Computed properties of AlZrCN (R3m)

This crystal was modelled from HfZrCN (R3m; itself made from HfN by substitution) by replacing Hf by Al.

We optimised the atoms and lattice with plane-wave PBEsol in VASP, keeping the symmetry. For comparison we relaxed it with the machine-learned potential PET-OMAD-S.

Computing times, on virtual CPUs of a shared server
Method | k-points | One run
PBEsol (VASP) | 14×14×14 | 1.8 min on 1 CPU
r2SCAN (VASP) | 14×14×14 | 7.9 min on 1 CPU
PET-OMAD-S | n/a | under 1 s on 1 CPU
One run is the wall time to compute the 4-atom cell from scratch, at fixed geometry with those k-points, plus any analysis of its bands, orbitals and charges, which differs between methods.

The density of states is a broadened average over interpolated bands, and can be 20% or more from the value at the Fermi level itself. The formation energy's elemental references include diamond-cubic C.

The crystal is trigonal, R3m (No. 160, hexagonal axes), with a = 3.171 Å, c = 14.936 Å. Its sites are C 3a (0, 0, 0.2543); N 3a (0, 0, 0.7446); Zr 3a (0, 0, 0.5035); Al 3a (0, 0, 0.9976).

Property | Method and value
Formation energy (eV/atom) | PBEsol gives −0.861, PET-OMAD-S gives −0.867
Volume per atom (Å³) | PBEsol gives 10.84, PET-OMAD-S gives 10.84
Bulk modulus (GPa) | PET-OMAD-S gives 215
Density of states at E_F (states/eV per atom) | PBEsol gives 0.06

It has no band gap in PBEsol, and the states at the Fermi level are mainly Zr d, C p and N p.

At 0 K, PET-OMAD-S finds no imaginary vibration in a supercell of 32 atoms.